Relaxed structures: GeSi5N8

In GeSi5N8, one N atom in 24 (site 6 of 8) was replaced by C, O or S. All runs used one cell of 42 atoms, in which the atoms and the lattice relaxed.

GeSi5N8 (Pm), relaxed in r2SCAN+rVV10:
{"group": "Pm", "cell": {"a": 7.65, "b": 2.931, "c": 7.675, "beta": 119.81}, "sites": [["Ge", "1b", 0.7694, 0.5, 0.1737], ["N", "1a", 0.3282, 0, 0.2975], ["N", "1a", 0.3337, 0, 0.6681], ["N", "1a", 0.6986, 0, 0.0182], ["N", "1a", 0.9692, 0, 0.6719], ["N", "1b", 0.0421, 0.5, 0.3409], ["N", "1b", 0.3002, 0.5, 0.9697], ["N", "1b", 0.6628, 0.5, 0.3393], ["N", "1b", 0.6655, 0.5, 0.6958], ["Si", "1a", 0.1799, 0, 0.4104], ["Si", "1a", 0.2313, 0, 0.8256], ["Si", "1a", 0.5907, 0, 0.7622], ["Si", "1b", 0.4032, 0.5, 0.2306], ["Si", "1b", 0.8251, 0.5, 0.596]]}

C substituting for N (site 6 of 8) in GeSi5N8 (Pm), 1 in 24, spin-polarized, relaxed in r2SCAN:
42
Lattice="-3.864 0 6.6417 3.8628 0 6.6409 0 8.8375 0" pbc="T T T"
N -1.06 1.483 2.211
N -1.037 4.419 2.185
N -1.06 7.354 2.211
Si -0.274 0 2.748
Si -0.208 2.949 2.677
Si -0.208 5.888 2.677
N -0.002 2.948 4.407
N -0.002 5.89 4.407
N -0.026 0 4.463
N 2.374 1.468 4.654
N 2.383 4.419 4.658
N 2.374 7.37 4.654
Si 1.572 0 5.124
Si 1.58 2.948 5.107
Si 1.58 5.89 5.107
Si -1.377 0 5.526
Si -1.358 2.952 5.48
Si -1.358 5.886 5.48
N -1.391 1.49 6.429
N -1.378 4.419 6.42
N -1.391 7.348 6.429
N 1.449 2.945 6.841
N 1.449 5.892 6.841
N 1.447 0 6.86
Si 1.416 1.48 7.794
Si 1.416 4.419 7.785
Si 1.416 7.357 7.794
Si -1.621 4.419 8.142
Si -1.6 1.525 8.153
Si -1.6 7.313 8.153
C -2.475 0 8.638
N -2.473 2.974 8.599
N -2.473 5.863 8.599
N 0.007 1.501 8.796
N -0.006 4.419 8.778
N 0.007 7.336 8.796
Ge 0.214 1.475 10.607
Ge 0.211 4.419 10.592
Ge 0.214 7.362 10.607
N 1.084 0 11.172
N 1.082 2.95 11.165
N 1.082 5.888 11.165

C substituting for N (site 6 of 8) in GeSi5N8 (Pm), 1 in 24, spin-polarized, relaxed in PBEsol:
42
Lattice="-3.8728 0 6.6521 3.8741 0 6.6527 0 8.8524 0" pbc="T T T"
N -1.072 1.486 2.212
N -1.05 4.426 2.185
N -1.072 7.366 2.212
Si -0.219 2.954 2.681
Si -0.219 5.898 2.681
Si -0.281 0 2.752
N -0.003 2.953 4.413
N -0.003 5.9 4.413
N -0.029 0 4.471
N 2.384 1.471 4.646
N 2.384 7.382 4.646
N 2.394 4.426 4.65
Si 1.577 0 5.117
Si 1.588 2.953 5.102
Si 1.588 5.899 5.102
Si -1.373 0 5.549
Si -1.352 2.956 5.501
Si -1.352 5.896 5.501
N -1.372 4.426 6.441
N -1.386 1.493 6.452
N -1.386 7.36 6.452
N 1.452 2.95 6.841
N 1.452 5.902 6.841
N 1.45 0 6.86
Si 1.414 1.482 7.797
Si 1.415 4.426 7.788
Si 1.414 7.37 7.797
Si -1.61 1.524 8.184
Si -1.627 4.426 8.168
Si -1.61 7.329 8.184
N -2.485 2.98 8.62
N -2.485 5.873 8.62
C -2.485 0 8.666
N 0.01 1.507 8.812
N -0.004 4.426 8.794
N 0.01 7.346 8.812
Ge 0.229 1.478 10.624
Ge 0.226 4.426 10.61
Ge 0.229 7.375 10.624
N 1.096 0 11.199
N 1.095 2.954 11.193
N 1.095 5.898 11.193

C substituting for N (site 6 of 8) in GeSi5N8 (Pm), 1 in 24, spin-polarized, relaxed in r2SCAN+rVV10:
42
Lattice="-3.8583 0 6.6322 3.8592 0 6.6325 0 8.8295 0" pbc="T T T"
N -1.063 1.482 2.209
N -1.039 4.415 2.182
N -1.063 7.347 2.209
Si -0.278 0 2.745
Si -0.211 2.947 2.674
Si -0.211 5.883 2.674
N -0.002 2.945 4.401
N -0.002 5.885 4.401
N -0.025 0 4.457
N 2.373 1.466 4.643
N 2.382 4.415 4.647
N 2.373 7.363 4.643
Si 1.572 0 5.115
Si 1.581 2.945 5.097
Si 1.581 5.885 5.097
Si -1.373 0 5.522
Si -1.354 2.949 5.476
Si -1.354 5.88 5.476
N -1.385 1.489 6.423
N -1.372 4.415 6.414
N -1.385 7.341 6.423
N 1.447 0 6.848
N 1.448 2.942 6.829
N 1.448 5.887 6.829
Si 1.414 1.479 7.781
Si 1.415 4.415 7.772
Si 1.414 7.351 7.781
Si -1.599 1.523 8.146
Si -1.619 4.415 8.134
Si -1.599 7.306 8.146
C -2.475 0 8.625
N -2.471 2.972 8.589
N -2.471 5.858 8.589
N 0.008 1.5 8.785
N -0.005 4.415 8.767
N 0.008 7.329 8.785
Ge 0.219 1.474 10.593
Ge 0.216 4.415 10.578
Ge 0.219 7.356 10.593
N 1.086 0 11.159
N 1.084 2.947 11.153
N 1.084 5.882 11.153

O substituting for N (site 6 of 8) in GeSi5N8 (Pm), 1 in 24, relaxed in r2SCAN:
42
Lattice="-3.8369 0 6.6306 3.8507 0 6.6385 0 8.8768 0" pbc="T T T"
N -1.022 1.472 2.185
N -1.038 4.438 2.199
N -1.022 7.405 2.185
Si -0.246 0 2.717
Si -0.207 2.963 2.684
Si -0.207 5.914 2.684
N 0.013 0 4.423
N 0.007 2.951 4.41
N 0.007 5.925 4.41
N 2.384 1.476 4.682
N 2.382 4.438 4.68
N 2.384 7.401 4.682
Si 1.594 0 5.133
Si 1.585 2.96 5.119
Si 1.585 5.917 5.119
Si -1.348 0 5.499
Si -1.347 2.959 5.483
Si -1.347 5.918 5.483
N -1.392 1.479 6.424
N -1.364 4.438 6.404
N -1.392 7.398 6.424
N 1.434 0 6.858
N 1.44 2.957 6.852
N 1.44 5.92 6.852
Si 1.41 1.482 7.789
Si 1.414 4.438 7.79
Si 1.41 7.395 7.789
Si -1.613 1.56 8.146
Si -1.612 4.438 8.124
Si -1.613 7.317 8.146
O -2.469 0 8.585
N -2.467 2.998 8.58
N -2.467 5.879 8.58
N -0.011 1.478 8.786
N -0.007 4.438 8.776
N -0.011 7.398 8.786
Ge 0.23 1.48 10.596
Ge 0.226 4.438 10.585
Ge 0.23 7.397 10.596
N 1.112 0 11.131
N 1.1 2.959 11.138
N 1.1 5.918 11.138

O substituting for N (site 6 of 8) in GeSi5N8 (Pm), 1 in 24, relaxed in PBEsol:
42
Lattice="-3.8442 0 6.6442 3.8628 0 6.6549 0 8.8891 0" pbc="T T T"
N -1.035 1.474 2.186
N -1.049 4.445 2.199
N -1.035 7.415 2.186
Si -0.261 0 2.727
Si -0.22 2.967 2.692
Si -0.22 5.923 2.692
N 0.015 0 4.434
N 0.008 2.955 4.42
N 0.008 5.934 4.42
N 2.396 1.478 4.678
N 2.394 4.445 4.677
N 2.396 7.411 4.678
Si 1.604 0 5.133
Si 1.594 2.964 5.118
Si 1.594 5.925 5.118
Si -1.34 0 5.521
Si -1.34 2.962 5.507
Si -1.34 5.927 5.507
N -1.389 1.48 6.45
N -1.361 4.445 6.431
N -1.389 7.409 6.45
N 1.439 0 6.864
N 1.444 2.961 6.856
N 1.444 5.928 6.856
Si 1.41 1.484 7.797
Si 1.413 4.445 7.798
Si 1.41 7.405 7.797
Si -1.616 1.56 8.177
Si -1.617 4.445 8.155
Si -1.616 7.329 8.177
O -2.479 0 8.609
N -2.477 2.999 8.607
N -2.477 5.89 8.607
N -0.007 1.481 8.807
N -0.004 4.445 8.797
N -0.007 7.408 8.807
Ge 0.248 1.482 10.619
Ge 0.244 4.445 10.608
Ge 0.248 7.407 10.619
N 1.131 0 11.16
N 1.117 2.963 11.17
N 1.117 5.926 11.17

O substituting for N (site 6 of 8) in GeSi5N8 (Pm), 1 in 24, relaxed in r2SCAN+rVV10:
42
Lattice="-3.83 0 6.6204 3.8461 0 6.6297 0 8.8695 0" pbc="T T T"
N -1.024 1.47 2.181
N -1.04 4.435 2.196
N -1.024 7.399 2.181
Si -0.247 0 2.712
Si -0.211 2.961 2.681
Si -0.211 5.909 2.681
N 0.015 0 4.415
N 0.008 2.948 4.404
N 0.008 5.921 4.404
N 2.383 1.475 4.671
N 2.38 4.435 4.669
N 2.383 7.395 4.671
Si 1.595 0 5.122
Si 1.585 2.957 5.109
Si 1.585 5.912 5.109
Si -1.342 0 5.493
Si -1.342 2.956 5.479
Si -1.342 5.914 5.479
N -1.386 1.477 6.418
N -1.358 4.435 6.398
N -1.386 7.393 6.418
N 1.433 0 6.846
N 1.439 2.955 6.839
N 1.439 5.915 6.839
Si 1.408 1.48 7.775
Si 1.411 4.435 7.776
Si 1.408 7.389 7.775
Si -1.611 1.558 8.138
Si -1.61 4.435 8.115
Si -1.611 7.312 8.138
O -2.465 0 8.572
N -2.465 2.995 8.569
N -2.465 5.875 8.569
N -0.01 1.476 8.774
N -0.006 4.435 8.764
N -0.01 7.393 8.774
Ge 0.236 1.479 10.581
Ge 0.232 4.435 10.57
Ge 0.236 7.391 10.581
N 1.116 0 11.117
N 1.103 2.957 11.125
N 1.103 5.913 11.125

S substituting for N (site 6 of 8) in GeSi5N8 (Pm), 1 in 24, relaxed in r2SCAN:
42
Lattice="-3.8821 0 6.7171 3.7927 0 6.6649 0 8.9792 0" pbc="T T T"
N -1.049 4.49 2.238
N -1.17 1.566 2.361
N -1.17 7.413 2.361
Si -0.228 3.01 2.716
Si -0.228 5.97 2.716
Si -0.754 0 3.107
N 0.027 3.004 4.434
N 0.027 5.976 4.434
N -0.023 0 4.646
N 2.405 1.475 4.736
N 2.385 4.49 4.722
N 2.405 7.504 4.736
Si 1.597 0 5.216
Si 1.597 2.991 5.162
Si 1.597 5.988 5.162
Si -1.351 3.043 5.479
Si -1.351 5.936 5.479
Si -1.358 0 5.766
N -1.394 1.628 6.446
N -1.401 4.49 6.435
N -1.394 7.352 6.446
N 1.424 2.991 6.898
N 1.424 5.988 6.898
N 1.435 0 6.957
Si 1.365 4.49 7.835
Si 1.337 1.52 7.854
Si 1.337 7.459 7.854
Si -1.64 1.657 8.136
Si -1.64 7.322 8.136
Si -1.69 4.49 8.155
S -2.879 0 8.378
N -2.538 3.054 8.645
N -2.538 5.925 8.645
N -0.09 1.509 8.848
N -0.079 4.49 8.805
N -0.09 7.47 8.848
Ge 0.147 4.49 10.625
Ge 0.189 1.505 10.656
Ge 0.189 7.475 10.656
N 1.237 0 11.041
N 1.026 3.014 11.176
N 1.026 5.965 11.176

S substituting for N (site 6 of 8) in GeSi5N8 (Pm), 1 in 24, relaxed in PBEsol:
42
Lattice="-3.8852 0 6.7354 3.8055 0 6.6888 0 8.9909 0" pbc="T T T"
N -1.06 4.495 2.248
N -1.183 1.573 2.359
N -1.183 7.418 2.359
Si -0.242 3.013 2.731
Si -0.242 5.978 2.731
Si -0.836 0 3.137
N -2.505 0 4.342
N 0.03 3.001 4.452
N 0.03 5.99 4.452
N -0.01 0 4.638
N 2.423 1.478 4.742
N 2.397 4.495 4.725
N 2.423 7.513 4.742
Si 1.612 0 5.215
Si 1.611 2.995 5.17
Si 1.611 5.996 5.17
Si -1.339 3.039 5.516
Si -1.339 5.952 5.516
Si -1.334 0 5.758
N -1.394 1.6 6.481
N -1.389 4.495 6.473
N -1.394 7.391 6.481
N 1.43 2.999 6.91
N 1.43 5.992 6.91
N 1.434 0 6.96
Si 1.341 1.523 7.861
Si 1.368 4.495 7.855
Si 1.341 7.468 7.861
Si -1.644 1.659 8.184
Si -1.686 4.495 8.199
Si -1.644 7.332 8.184
S -2.904 0 8.427
N -2.546 3.056 8.679
N -2.546 5.935 8.679
N -0.07 4.495 8.843
N -0.081 1.511 8.871
N -0.081 7.48 8.871
Ge 0.212 1.512 10.681
Ge 0.174 4.495 10.667
Ge 0.212 7.479 10.681
N 1.049 3.017 11.228
N 1.049 5.974 11.228

S substituting for N (site 6 of 8) in GeSi5N8 (Pm), 1 in 24, relaxed in r2SCAN+rVV10:
42
Lattice="-3.8786 0 6.7077 3.7846 0 6.6529 0 8.9706 0" pbc="T T T"
N -1.053 4.485 2.238
N -1.174 1.566 2.36
N -1.174 7.404 2.36
Si -0.232 3.007 2.712
Si -0.232 5.964 2.712
Si -0.756 0 3.099
N 0.027 3.001 4.427
N 0.027 5.97 4.427
N -0.021 0 4.635
N 2.403 1.474 4.726
N 2.383 4.485 4.713
N 2.403 7.497 4.726
Si 1.596 0 5.206
Si 1.596 2.989 5.152
Si 1.596 5.982 5.152
Si -1.347 3.039 5.474
Si -1.347 5.931 5.474
Si -1.354 0 5.755
N -1.388 1.624 6.438
N -1.397 4.485 6.427
N -1.388 7.347 6.438
N 1.428 0 6.944
N 1.419 2.989 6.886
N 1.419 5.982 6.886
Si 1.328 1.519 7.839
Si 1.357 4.485 7.821
Si 1.328 7.452 7.839
Si -1.645 1.655 8.127
Si -1.692 4.485 8.145
Si -1.645 7.316 8.127
S -2.89 0 8.351
N -2.541 3.052 8.632
N -2.541 5.919 8.632
N -0.095 1.506 8.836
N -0.083 4.485 8.792
N -0.095 7.465 8.836
Ge 0.188 1.503 10.64
Ge 0.147 4.485 10.609
Ge 0.188 7.468 10.64
N 1.234 0 11.024
N 1.024 3.011 11.16
N 1.024 5.96 11.16
